Relaxed structures: MgZn3O4

A uniaxial stress strained MgZn3O4 along [001]. Positive strain is tensile. Indices refer to the conventional cell of the ordered crystal (Pm). On the hexagonal axes of the simpler crystal in which Mg and Zn aren't told apart, [001] is of the type <10-10>. The atoms and the rest of the lattice relaxed, so that the only stress is the imposed one.

MgZn3O4 (Pm), relaxed in PBEsol (VASP):
{"group": "Pm", "cell": {"a": 5.193, "b": 3.256, "c": 5.609, "beta": 90.01}, "sites": [["Mg", "1a", 0.0013, 0, 0.8315], ["O", "1a", 0.1183, 0, 0.1657], ["O", "1a", 0.6201, 0, 0.8325], ["O", "1b", 0.1173, 0.5, 0.6691], ["O", "1b", 0.6202, 0.5, 0.3328], ["Zn", "1a", 0.4999, 0, 0.1672], ["Zn", "1b", 0.0036, 0.5, 0.3347], ["Zn", "1b", 0.4981, 0.5, 0.6666]]}

MgZn3O4 (Pm), -1.5% uniaxial strain along [001], relaxed in PBEsol (VASP):
{"group": "Pm", "cell": {"a": 5.215, "b": 3.278, "c": 5.525, "beta": 90.01}, "sites": [["Mg", "1a", 0.0004, 0, 0.1697], ["O", "1a", 0.1193, 0, 0.8321], ["O", "1a", 0.6212, 0, 0.1699], ["O", "1b", 0.1183, 0.5, 0.3286], ["O", "1b", 0.6212, 0.5, 0.6696], ["Zn", "1a", 0.4989, 0, 0.8315], ["Zn", "1b", 0.0025, 0.5, 0.6667], ["Zn", "1b", 0.4969, 0.5, 0.3318]]}

MgZn3O4 (Pm), -0.75% uniaxial strain along [001], relaxed in PBEsol (VASP):
{"group": "Pm", "cell": {"a": 5.204, "b": 3.267, "c": 5.567, "beta": 90.0}, "sites": [["Mg", "1a", 0.0009, 0, 0.1691], ["O", "1a", 0.1188, 0, 0.8332], ["O", "1a", 0.6206, 0, 0.1687], ["O", "1b", 0.1178, 0.5, 0.3297], ["O", "1b", 0.6207, 0.5, 0.6684], ["Zn", "1a", 0.4994, 0, 0.8322], ["Zn", "1b", 0.003, 0.5, 0.666], ["Zn", "1b", 0.4975, 0.5, 0.3327]]}

MgZn3O4 (Pm), +0.75% uniaxial strain along [001], relaxed in PBEsol (VASP):
{"group": "Pm", "cell": {"a": 5.181, "b": 3.246, "c": 5.651, "beta": 90.01}, "sites": [["Mg", "1a", 0.0019, 0, 0.8319], ["O", "1a", 0.1177, 0, 0.1646], ["O", "1a", 0.6195, 0, 0.8337], ["O", "1b", 0.1168, 0.5, 0.6679], ["O", "1b", 0.6196, 0.5, 0.334], ["Zn", "1a", 0.5005, 0, 0.1666], ["Zn", "1b", 0.0042, 0.5, 0.3353], ["Zn", "1b", 0.4987, 0.5, 0.6659]]}

MgZn3O4 (Pm), +1.5% uniaxial strain along [001], relaxed in PBEsol (VASP):
{"group": "Pm", "cell": {"a": 5.169, "b": 3.236, "c": 5.694, "beta": 90.01}, "sites": [["Mg", "1a", 0.0024, 0, 0.8324], ["O", "1a", 0.1171, 0, 0.1635], ["O", "1a", 0.6188, 0, 0.8349], ["O", "1b", 0.1162, 0.5, 0.6667], ["O", "1b", 0.619, 0.5, 0.3352], ["Zn", "1a", 0.5011, 0, 0.1662], ["Zn", "1b", 0.0048, 0.5, 0.3359], ["Zn", "1b", 0.4993, 0.5, 0.6653]]}

MgZn3O4 (Pm), +1.5% uniaxial strain along [001], other dimensions held, relaxed in PBEsol (VASP):
{"group": "Pm", "cell": {"a": 5.193, "b": 3.256, "c": 5.694, "beta": 90.01}, "sites": [["Mg", "1a", 0.0022, 0, 0.8321], ["O", "1a", 0.1174, 0, 0.1643], ["O", "1a", 0.6189, 0, 0.8342], ["O", "1b", 0.1165, 0.5, 0.6673], ["O", "1b", 0.6193, 0.5, 0.3344], ["Zn", "1a", 0.5009, 0, 0.1665], ["Zn", "1b", 0.0046, 0.5, 0.3356], ["Zn", "1b", 0.499, 0.5, 0.6656]]}
